Computed properties of Ag5AuZn4 (C2)

Ag5AuZn4 was built from Au3Cu2 (Immm) by replacing Cu by Zn, then replacing 83.3% of the Au by Ag in an ordered pattern.

How was it computed?
The DFT code relaxed the cell in PBEsol, with the DFT code's soft PAW datasets, plane waves to 420 eV, Gaussian smearing of 0.1 eV. A copy was also relaxed with the hybrid HSE06 and r2SCAN.

Computing times, on virtual CPUs of a shared AMD EPYC server
Method | k-points | One run
PBEsol | 7×6×7 | 2.5 min on 1 CPU
r2SCAN | 7×6×7 | 2.2 min on 1 CPU
HSE06 | 7×6×7 | 2.6 min on 8 CPUs
One run is the wall time to compute the 10-atom cell from scratch, at fixed geometry with those k-points, plus any analysis of its bands, orbitals and charges, which differs between methods.

HSE06 tends to make a metal's bands too wide and its moments too large, so a GGA is often nearer to measurement. The density of states is a broadened average over interpolated bands, and can be 20% or more from the value at the Fermi level itself.

Where are the atoms?
{"space_group": "C2 (No. 5)", "abc_angstrom": [4.626, 14.776, 4.606], "angles": [90, 99.81, 90], "sites": [["Zn", "2b", 0, 0.8993, 0.5], ["Zn", "2a", 0, 0.3993, 0], ["Zn", "2a", 0, 0.6009, 0], ["Zn", "2b", 0, 0.0995, 0.5], ["Ag", "2a", 0, 0.0013, 0], ["Ag", "2b", 0, 0.4996, 0.5], ["Ag", "2b", 0, 0.6936, 0.5], ["Ag", "2a", 0, 0.1938, 0], ["Au", "2a", 0, 0.8078, 0], ["Ag", "2b", 0, 0.305, 0.5]]}

What does the calculation predict?
Method | Formation energy (eV/atom) | Volume per atom (Å³) | Density of states within 0.4 eV of E_F (states/eV per atom)
PBEsol | −0.087 | 15.51 | 0.25
HSE06 | −0.087 | 16.33 | 0.23
r2SCAN | −0.060 | 15.89 | 0.25

It has no band gap in PBEsol. It has none in HSE06 either. The machine-learned potential MACE-MPA-0 has no result, as it relaxes the crystal to another structure.

What is known of its stability?
At 0 K, PBEsol finds a vibration that is very soft or unstable. Its PBEsol energy of mixing from Au3Zn2 and Ag3Zn2 in the Immm structure is −7 meV/atom.